Relaxed structures: AlB2N2P

The amount of C in AlB2N2P was varied, by putting it in place of one P atom (3-fold site) in cells of 48 and 24 atoms. In each cell the atoms and the lattice relaxed.

AlB2N2P (P3m1), relaxed in r2SCAN+rVV10:
{"group": "P3m1", "cell": {"a": 2.659, "c": 20.329}, "sites": [["Al", "1a", 0, 0, 0.5853], ["Al", "1b", "1/3", "2/3", 0.4683], ["B", "1a", 0, 0, 0.0014], ["B", "1a", 0, 0, 0.3916], ["B", "1b", "1/3", "2/3", 0.1615], ["B", "1b", "1/3", "2/3", 0.8419], ["N", "1b", "1/3", "2/3", 0.0013], ["N", "1c", "2/3", "1/3", 0.1614], ["N", "1c", "2/3", "1/3", 0.529], ["N", "1c", "2/3", "1/3", 0.8419], ["P", "1b", "1/3", "2/3", 0.3378], ["P", "1b", "1/3", "2/3", 0.6787]]}

AlB2N2P (P3m1), relaxed in rVV10:
{"group": "P3m1", "cell": {"a": 2.681, "c": 20.56}, "sites": [["Al", "1a", 0, 0, 0.5846], ["Al", "1b", "1/3", "2/3", 0.4675], ["B", "1a", 0, 0, 0.0018], ["B", "1a", 0, 0, 0.3911], ["B", "1b", "1/3", "2/3", 0.1632], ["B", "1b", "1/3", "2/3", 0.8412], ["N", "1b", "1/3", "2/3", 0.0017], ["N", "1c", "2/3", "1/3", 0.1631], ["N", "1c", "2/3", "1/3", 0.5285], ["N", "1c", "2/3", "1/3", 0.8412], ["P", "1b", "1/3", "2/3", 0.3378], ["P", "1b", "1/3", "2/3", 0.6782]]}

C substituting for P (3-fold site) in AlB2N2P (P3m1), 12.5% C, relaxed in r2SCAN+rVV10:
{"group": "P3m1", "cell": {"a": 5.293, "c": 20.344}, "sites": [["Al", "1a", 0, 0, 0.4723], ["Al", "1b", "1/3", "2/3", 0.583], ["Al", "3d", 0.334, 0.167, 0.5862], ["Al", "3d", 0.5051, 0.0101, 0.467], ["B", "1a", 0, 0, 0.1614], ["B", "1a", 0, 0, 0.8417], ["B", "1b", "1/3", "2/3", 0.0011], ["B", "1b", "1/3", "2/3", 0.392], ["B", "3d", 0.0001, 0.5, 0.1616], ["B", "3d", 0.3221, 0.161, 0.3862], ["B", "3d", 0.3333, 0.1667, 0.0011], ["B", "3d", 0.5, 0.0001, 0.8417], ["C", "1a", 0, 0, 0.3752], ["N", "1a", 0, 0, 0.0009], ["N", "1c", "2/3", "1/3", 0.1614], ["N", "1c", "2/3", "1/3", 0.5321], ["N", "1c", "2/3", "1/3", 0.8418], ["N", "3d", 0.1666, 0.3332, 0.1614], ["N", "3d", 0.1666, 0.3333, 0.5279], ["N", "3d", 0.1667, 0.3333, 0.8417], ["N", "3d", 0.5, 0, 0.0009], ["P", "1a", 0, 0, 0.6789], ["P", "3d", 0.0079, 0.504, 0.3315], ["P", "3d", 0.0137, 0.5069, 0.6789]]}

C substituting for P (3-fold site) in AlB2N2P (P3m1), 12.5% C, relaxed in rVV10:
{"group": "P3m1", "cell": {"a": 5.336, "c": 20.601}, "sites": [["Al", "1a", 0, 0, 0.4726], ["Al", "1b", "1/3", "2/3", 0.5826], ["Al", "3d", 0.334, 0.167, 0.5859], ["Al", "3d", 0.5052, 0.0105, 0.4662], ["B", "1a", 0, 0, 0.1625], ["B", "1a", 0, 0, 0.841], ["B", "1b", "1/3", "2/3", 0.0014], ["B", "1b", "1/3", "2/3", 0.3917], ["B", "3d", 0.0001, 0.5, 0.1627], ["B", "3d", 0.3217, 0.1609, 0.3859], ["B", "3d", 0.3333, 0.1667, 0.0014], ["B", "3d", 0.5, 0.0001, 0.841], ["C", "1a", 0, 0, 0.3762], ["N", "1a", 0, 0, 0.0012], ["N", "1c", "2/3", "1/3", 0.1625], ["N", "1c", "2/3", "1/3", 0.5323], ["N", "1c", "2/3", "1/3", 0.841], ["N", "3d", 0, 0.5, 0.0012], ["N", "3d", 0.1666, 0.3332, 0.1624], ["N", "3d", 0.1667, 0.3333, 0.841], ["N", "3d", 0.1667, 0.3335, 0.5276], ["P", "1a", 0, 0, 0.6785], ["P", "3d", 0.0069, 0.5035, 0.3317], ["P", "3d", 0.0124, 0.5062, 0.6786]]}

C substituting for P (3-fold site) in AlB2N2P (P3m1), 25% C, relaxed in r2SCAN+rVV10:
24
Lattice="2.6514 0 0 -1.3257 2.2962 0 0 0 39.3385" pbc="T T T"
B 0 0 0.479
N 0 1.531 0.474
N 1.326 0.765 3.727
B 0 1.531 3.735
C 0 1.531 6.829
B 0 0 6.888
Al 0 1.531 8.772
N 1.326 0.765 9.936
Al 0 0 11.141
P 0 1.531 12.982
N 1.326 0.765 16.258
B 0 1.531 16.258
B 0 0 19.496
N 0 1.531 19.493
N 1.326 0.765 22.753
B 0 1.531 22.756
P 0 1.531 26.328
B 0 0 27.424
Al 0 1.531 28.987
N 1.326 0.765 30.218
Al 0 0 31.366
P 0 1.531 33.265
N 1.326 0.765 36.578
B 0 1.531 36.581

C substituting for P (3-fold site) in AlB2N2P (P3m1), 25% C, relaxed in rVV10:
24
Lattice="2.6716 0 0 -1.3358 2.3137 0 0 0 39.8751" pbc="T T T"
B 0 0 0.472
N 0 1.542 0.467
N 1.336 0.771 3.778
B 0 1.542 3.785
C 0 1.542 6.941
B 0 0 6.989
Al 0 1.542 8.902
N 1.336 0.771 10.082
Al 0 0 11.303
P 0 1.542 13.165
N 1.336 0.771 16.479
B 0 1.542 16.478
B 0 0 19.777
N 0 1.542 19.774
N 1.336 0.771 23.091
B 0 1.542 23.095
P 0 1.542 26.693
B 0 0 27.794
Al 0 1.542 29.366
N 1.336 0.771 30.618
Al 0 0 31.776
P 0 1.542 33.7
N 1.336 0.771 37.05
B 0 1.542 37.052
